Relaxed structures: CaYCu2Ge2

One point defect at a time was put into CaYCu2Ge2: Cu vacancy; Y-on-Cu antisite; Cu-on-Ge antisite. The perfect cell has 24 atoms. Its lattice was held, and the atoms relaxed.

CaYCu2Ge2 (P-3m1), relaxed in PBEsol:
{"group": "P-3m1", "cell": {"a": 4.195, "c": 7.49}, "sites": [["Ca", "1a", 0, 0, 0], ["Cu", "2d", "1/3", "2/3", 0.2634], ["Ge", "2d", "1/3", "2/3", 0.7341], ["Y", "1b", 0, 0, 0.5]]}

A neutral Cu vacancy in CaYCu2Ge2 (P-3m1), 24-atom cell, relaxed in r2SCAN:
{"group": "P3m1", "cell": {"a": 8.302, "c": 7.99}, "sites": [["Ca", "1b", "1/3", "2/3", 0.9991], ["Ca", "3d", 0.3307, 0.1653, 0.0022], ["Cu", "1c", "2/3", "1/3", 0.7374], ["Cu", "3d", 0.1664, 0.3328, 0.7389], ["Cu", "3d", 0.5006, 0.0012, 0.2566], ["Ge", "1a", 0, 0, 0.7384], ["Ge", "1c", "2/3", "1/3", 0.2676], ["Ge", "3d", 0.1708, 0.3416, 0.2614], ["Ge", "3d", 0.5008, 0.0016, 0.7419], ["Y", "1b", "1/3", "2/3", 0.5044], ["Y", "3d", 0.3304, 0.1652, 0.4956]]}

A neutral Cu vacancy in CaYCu2Ge2 (P-3m1), 24-atom cell, relaxed in PBEsol:
{"group": "P3m1", "cell": {"a": 8.391, "c": 7.49}, "sites": [["Ca", "1b", "1/3", "2/3", 0.9967], ["Ca", "3d", 0.3371, 0.1686, 0.0006], ["Cu", "1c", "2/3", "1/3", 0.6873], ["Cu", "3d", 0.1666, 0.3332, 0.7476], ["Cu", "3d", 0.5011, 0.0021, 0.2715], ["Ge", "1a", 0, 0, 0.7476], ["Ge", "1c", "2/3", "1/3", 0.3043], ["Ge", "3d", 0.1707, 0.3414, 0.2557], ["Ge", "3d", 0.5013, 0.0027, 0.7262], ["Y", "1b", "1/3", "2/3", 0.5041], ["Y", "3d", 0.3101, 0.155, 0.4973]]}

A neutral Y-on-Cu antisite in CaYCu2Ge2 (P-3m1), 24-atom cell, relaxed in r2SCAN:
{"group": "P3m1", "cell": {"a": 8.302, "c": 7.99}, "sites": [["Ca", "1b", "1/3", "2/3", 0.0081], ["Ca", "3d", 0.3835, 0.1918, 0.9881], ["Cu", "1c", "2/3", "1/3", 0.719], ["Cu", "3d", 0.166, 0.3319, 0.7604], ["Cu", "3d", 0.5014, 0.0027, 0.2769], ["Ge", "1a", 0, 0, 0.7617], ["Ge", "1c", "2/3", "1/3", 0.2761], ["Ge", "3d", 0.0022, 0.5011, 0.7315], ["Ge", "3d", 0.172, 0.344, 0.27], ["Y", "1a", 0, 0, 0.1343], ["Y", "1b", "1/3", "2/3", 0.51], ["Y", "3d", 0.3247, 0.1623, 0.5034]]}

A neutral Y-on-Cu antisite in CaYCu2Ge2 (P-3m1), 24-atom cell, relaxed in PBEsol:
{"group": "P3m1", "cell": {"a": 8.391, "c": 7.49}, "sites": [["Ca", "1b", "1/3", "2/3", 0.0039], ["Ca", "3d", 0.3899, 0.195, 0.9923], ["Cu", "1c", "2/3", "1/3", 0.6895], ["Cu", "3d", 0.1651, 0.3303, 0.7792], ["Cu", "3d", 0.5008, 0.0017, 0.3014], ["Ge", "1a", 0, 0, 0.7471], ["Ge", "1c", "2/3", "1/3", 0.297], ["Ge", "3d", 0.0036, 0.5018, 0.7155], ["Ge", "3d", 0.1729, 0.3458, 0.2533], ["Y", "1a", 0, 0, 0.1235], ["Y", "1b", "1/3", "2/3", 0.5067], ["Y", "3d", 0.3113, 0.1556, 0.5024]]}

A neutral Cu-on-Ge antisite in CaYCu2Ge2 (P-3m1), 24-atom cell, relaxed in r2SCAN:
{"group": "P3m1", "cell": {"a": 8.302, "c": 7.99}, "sites": [["Ca", "1b", "1/3", "2/3", 0.0004], ["Ca", "3d", 0.3367, 0.1683, 0.9974], ["Cu", "1a", 0, 0, 0.2647], ["Cu", "1a", 0, 0, 0.732], ["Cu", "1c", "2/3", "1/3", 0.7396], ["Cu", "3d", 0.0002, 0.5001, 0.2601], ["Cu", "3d", 0.1691, 0.3381, 0.7385], ["Ge", "1c", "2/3", "1/3", 0.2579], ["Ge", "3d", 0.1653, 0.3306, 0.2617], ["Ge", "3d", 0.5013, 0.0027, 0.74], ["Y", "1b", "1/3", "2/3", 0.499], ["Y", "3d", 0.3404, 0.1702, 0.5044]]}

A neutral Cu-on-Ge antisite in CaYCu2Ge2 (P-3m1), 24-atom cell, relaxed in PBEsol:
{"group": "P3m1", "cell": {"a": 8.391, "c": 7.49}, "sites": [["Ca", "1b", "1/3", "2/3", 0.0031], ["Ca", "3d", 0.3177, 0.1588, 0.9984], ["Cu", "1a", 0, 0, 0.2914], ["Cu", "1a", 0, 0, 0.6981], ["Cu", "1c", "2/3", "1/3", 0.7608], ["Cu", "3d", 0.0008, 0.5004, 0.247], ["Cu", "3d", 0.1684, 0.3369, 0.7167], ["Ge", "1c", "2/3", "1/3", 0.2423], ["Ge", "3d", 0.1652, 0.3304, 0.2826], ["Ge", "3d", 0.5005, 0.001, 0.7549], ["Y", "1b", "1/3", "2/3", 0.4996], ["Y", "3d", 0.3555, 0.1778, 0.502]]}
